Crystal record: SnGeSi2O8 (P3m1)

The starting structure is that of SiO2 (P6_3/mmc), with 1/4 of the Si replaced by Ge and 1/4 of the Si replaced by Sn in one ordered arrangement.

PBEsol: plane-wave DFT (our DFT code), gave the structure
PBE0@PBE: hybrid DFT (GPAW), at the PBEsol geometry
MACE-MPA-0+D3(BJ): machine-learned potential, relaxed for itself

Computing times, on virtual CPUs of a shared Intel Xeon (Granite Rapids) server
Method | k-points | One run
PBEsol (our DFT code) | 6×6×3 | 83 s on 1 CPU
revTPSS (VASP) | 6×6×3 | not given
PBE0@PBE (GPAW) | 3×3×2 | not given
MACE-MPA-0+D3(BJ) | n/a | under 1 s on 1 CPU
One run is the wall time to compute the 12-atom cell from scratch, at fixed geometry with those k-points, plus any analysis of its bands, orbitals and charges, which differs between methods.

A machine-learned potential finds that this structure, once disturbed, distorts and gains at least 145 meV per atom.

Band gap (eV): PBEsol gives 2.61, PBE0@PBE gives 5.27
Formation energy (eV/atom): PBEsol gives −2.019, MACE-MPA-0+D3(BJ) gives −2.139
Volume per atom (Å³): PBEsol gives 20.39, MACE-MPA-0+D3(BJ) gives 20.54
Harmonic-mean electron mass (m_e): PBEsol gives 0.563

In PBEsol the gap is direct; the valence edge is mainly O p; the conduction edge is mainly Sn s and O s.

At 0 K, MACE-MPA-0+D3(BJ) finds it unstable, with imaginary vibration at the zone centre (down to 233i cm⁻¹).

data_SnGeSi2O8
_symmetry_space_group_name_H-M 'P3m1'
_symmetry_Int_Tables_number 156
_cell_length_a 5.484
_cell_length_b 5.484
_cell_length_c 9.394
_cell_angle_alpha 90
_cell_angle_beta 90
_cell_angle_gamma 120
loop_
_atom_site_label
_atom_site_fract_x
_atom_site_fract_y
_atom_site_fract_z
O1 0.1655 0.3309 0.0199
O2 0.1663 0.3326 0.4922
O3 0.3333 0.6667 0.713
O4 0 0 0.2694
Si1 0 0 0.4398
Si2 0.3333 0.6667 0.5404
Ge1 0 0 0.0858
Sn1 0.3333 0.6667 0.9151